Crystal record: PbGe7 (P-4m2)

PbGe7 was built from SnGe7 (P-4m2; itself made from Ge by substitution) by replacing Sn by Pb.

How was it computed?
Structure relaxed by r2SCAN in the program VASP. Also run on that structure: all-electron WC (FLEUR). Relaxed separately: PBEsol (GPAW) and the machine-learned potential PET-OMat-S.

Computing times, on virtual CPUs of a shared Intel Xeon server
Method | k-points | One run
r2SCAN (VASP) | 9×9×3 | not given
r2SCAN (GPAW) | 9×9×3 | 3.8 min on 2 CPUs
PBEsol (GPAW) | 9×9×3 | 2.5 min on 2 CPUs
WC (FLEUR) | 9×9×3 | not given
SCAN (GPAW) | 9×9×3 | 3.9 min on 2 CPUs
TASK (VASP) | 9×9×3 | not given
HSE06 (VASP) | 10×10×4 | not given
HSEsol (VASP) | 5×5×2 | not given
PET-OMat-S | n/a | under 1 s on 1 CPU
One run is the wall time to compute the 8-atom cell from scratch, at fixed geometry with those k-points, plus any analysis of its bands, orbitals and charges, which differs between methods. HSE06 (VASP) takes its exact exchange from every second k-point along each axis.

The density of states is a broadened average over interpolated bands, and can be 20% or more from the value at the Fermi level itself.

Where are the atoms?
Tetragonal, P-4m2 (No. 115), with a = 4.113 Å, c = 11.773 Å
Ge 2e (0, 0, 0.2624), 2g (1/2, 0, 0.1447), 2g (0, 1/2, 0.3815), 1c (1/2, 1/2, 1/2)
Pb 1b (1/2, 1/2, 0)

What does the calculation predict?
Property | Method and value
Formation energy (eV/atom) | r2SCAN gives 0.099, PBEsol gives 0.099, PET-OMat-S gives 0.096
Volume per atom (Å³) | r2SCAN gives 24.89, PBEsol gives 24.94, PET-OMat-S gives 26.22
Bulk modulus (GPa) | r2SCAN gives 61, PBEsol gives 59, PET-OMat-S gives 50
Density of states at E_F (states/eV per atom) | r2SCAN gives 0.04, PBEsol gives 0.09, WC gives 0.10
Shear modulus (GPa) | r2SCAN gives 41, PBEsol gives 34, PET-OMat-S gives 30
Debye temperature from elasticity (K) | r2SCAN gives 294, PBEsol gives 271, PET-OMat-S gives 257
Highest phonon at Γ (cm⁻¹) | PBEsol gives 269, PET-OMat-S gives 262

It has no band gap in r2SCAN, and the states at the Fermi level are mainly Ge p and Ge s. It has none in HSE06 either.

What is known of its stability?
At 0 K, PBEsol finds no imaginary vibration at the zone centre. In r2SCAN it is unstable against its elements.